Computed properties of AgCuAl (Ama2)

AgCuAl was built from AuCuAl (Ama2) by replacing Au by Ag.

Structure relaxed by r2SCAN in our DFT code. Relaxed separately: the hybrid HSE06 (our DFT code).

Computing times, on virtual CPUs of a shared AMD EPYC server
Method | k-points | One run
r2SCAN (our DFT code) | 9×10×10 | 2 min on 1 CPU
r2SCAN+SOC (our DFT code) | 9×10×10 | 2.4 min on 2 CPUs
HSE06 (our DFT code) | 7×8×8 | 2.1 min on 6 CPUs
One run is the wall time to compute the 6-atom cell from scratch, at fixed geometry with those k-points, plus any analysis of its bands, orbitals and charges, which differs between methods.

The plasma energy is the unscreened one, from the bands' slopes on the Fermi surface, which was sampled on a fine grid of its own, and not on the k-mesh. It is not the plasmon's energy, which is shifted by transitions between bands. Among metals that have been measured, Drude fits to optical data mostly come within 10% of such values for simple and noble metals. They are up to about 40% lower for transition metals and their compounds, and lower still for strongly correlated ones. The mean over directions is a root mean square. The resistivity is only the part that phonons cause in a perfect, ordered crystal, by the Boltzmann equation with harmonic phonons and no thermal expansion. In tests, half of 74 compounds measured 1.1 to 2 times r2SCAN's value, or 1.2 to 2.1 times PBEsol's, in part from their defects. A quarter measured more, carbides often several times as much, and a few about a third less than was computed. The mean over directions is the inverse of the mean conductivity, and is near a polycrystal's value. HSE06 tends to make a metal's bands too wide and its moments too large, so a GGA is often nearer to measurement.

The crystal is orthorhombic (Ama2). Its primitive cell in extended XYZ format, in Å:
6
Lattice="4.3926 0 0 0 2.2826 4.3008 0 -2.2826 4.3008" pbc="T T T"
Al 3.294 0.906 3.055
Al 1.098 -0.906 3.055
Cu 3.294 -1.416 4.264
Cu 1.098 1.416 4.264
Ag 3.294 0.947 5.804
Ag 1.098 -0.947 5.804

At 0 K, r2SCAN finds no imaginary vibration in a supercell of 162 atoms.

Formation energy (eV/atom): r2SCAN gives −0.093, HSE06 gives −0.116
Volume per atom (Å³): r2SCAN gives 14.37, HSE06 gives 14.71
Resistivity from phonons at 300 K (mean over directions), in μΩ cm: r2SCAN gives 6.20
Drude plasma energy (mean over directions), in eV: r2SCAN gives 7.31

It has no band gap in r2SCAN. It has none in HSE06 either. GAM in the program VASP has no result, as it relaxes the crystal to another structure.